Relaxed structures: SiN2

In SiN2, one Si atom in 8 was replaced by Al, Ga or Sb. All runs used one cell of 24 atoms, in which the atoms and the lattice relaxed.

Al substituting for Si in SiN2 (Pa-3), 1 in 8, relaxed in r2SCAN (VASP):
{"group": "R-3", "cell": {"a": 6.323, "c": 15.46}, "sites": [["Al", "3a", 0, 0, 0], ["N", "6c", 0, 0, 0.2019], ["N", "6c", 0, 0, 0.2972], ["N", "18f", 0.0389, 0.2778, 0.0694], ["N", "18f", 0.0424, 0.2692, 0.5674], ["Si", "3b", 0, 0, 0.5], ["Si", "9d", 0, 0.5, 0.5], ["Si", "9e", 0, 0.5, 0]]}

Al substituting for Si in SiN2 (Pa-3), 1 in 8, relaxed in PBEsol (Quantum ESPRESSO):
{"group": "R-3", "cell": {"a": 6.324, "c": 15.463}, "sites": [["Al", "3a", 0, 0, 0], ["N", "6c", 0, 0, 0.2024], ["N", "6c", 0, 0, 0.2968], ["N", "18f", 0.0402, 0.2785, 0.0695], ["N", "18f", 0.0435, 0.2696, 0.5676], ["Si", "3b", 0, 0, 0.5], ["Si", "9d", 0, 0.5, 0.5], ["Si", "9e", 0, 0.5, 0]]}

Ga substituting for Si in SiN2 (Pa-3), 1 in 8, relaxed in r2SCAN (VASP):
{"group": "R-3", "cell": {"a": 6.343, "c": 15.522}, "sites": [["Ga", "3a", 0, 0, 0], ["N", "6c", 0, 0, 0.2015], ["N", "6c", 0, 0, 0.2972], ["N", "18f", 0.0394, 0.2829, 0.0705], ["N", "18f", 0.043, 0.2688, 0.5674], ["Si", "3b", 0, 0, 0.5], ["Si", "9d", 0, 0.5, 0.5], ["Si", "9e", 0, 0.5, 0]]}

Ga substituting for Si in SiN2 (Pa-3), 1 in 8, relaxed in PBEsol (Quantum ESPRESSO):
{"group": "R-3", "cell": {"a": 6.343, "c": 15.52}, "sites": [["Ga", "3a", 0, 0, 0], ["N", "6c", 0, 0, 0.2021], ["N", "6c", 0, 0, 0.2967], ["N", "18f", 0.0406, 0.2833, 0.0707], ["N", "18f", 0.044, 0.2693, 0.5675], ["Si", "3b", 0, 0, 0.5], ["Si", "9d", 0, 0.5, 0.5], ["Si", "9e", 0, 0.5, 0]]}

Sb substituting for Si in SiN2 (Pa-3), 1 in 8, spin-polarized, relaxed in r2SCAN (VASP):
{"group": "R-3", "cell": {"a": 6.453, "c": 15.677}, "sites": [["N", "6c", 0, 0, 0.2004], ["N", "6c", 0, 0, 0.2965], ["N", "18f", 0.0365, 0.4074, 0.7405], ["N", "18f", 0.0427, 0.2675, 0.5678], ["Sb", "3a", 0, 0, 0], ["Si", "3b", 0, 0, 0.5], ["Si", "9d", 0, 0.5, 0.5], ["Si", "9e", 0, 0.5, 0]]}

Sb substituting for Si in SiN2 (Pa-3), 1 in 8, spin-polarized, relaxed in PBEsol (Quantum ESPRESSO):
{"group": "R-3", "cell": {"a": 6.452, "c": 15.686}, "sites": [["N", "6c", 0, 0, 0.201], ["N", "6c", 0, 0, 0.2959], ["N", "18f", 0.0354, 0.4081, 0.7408], ["N", "18f", 0.0435, 0.268, 0.5679], ["Sb", "3a", 0, 0, 0], ["Si", "3b", 0, 0, 0.5], ["Si", "9d", 0, 0.5, 0.5], ["Si", "9e", 0, 0.5, 0]]}
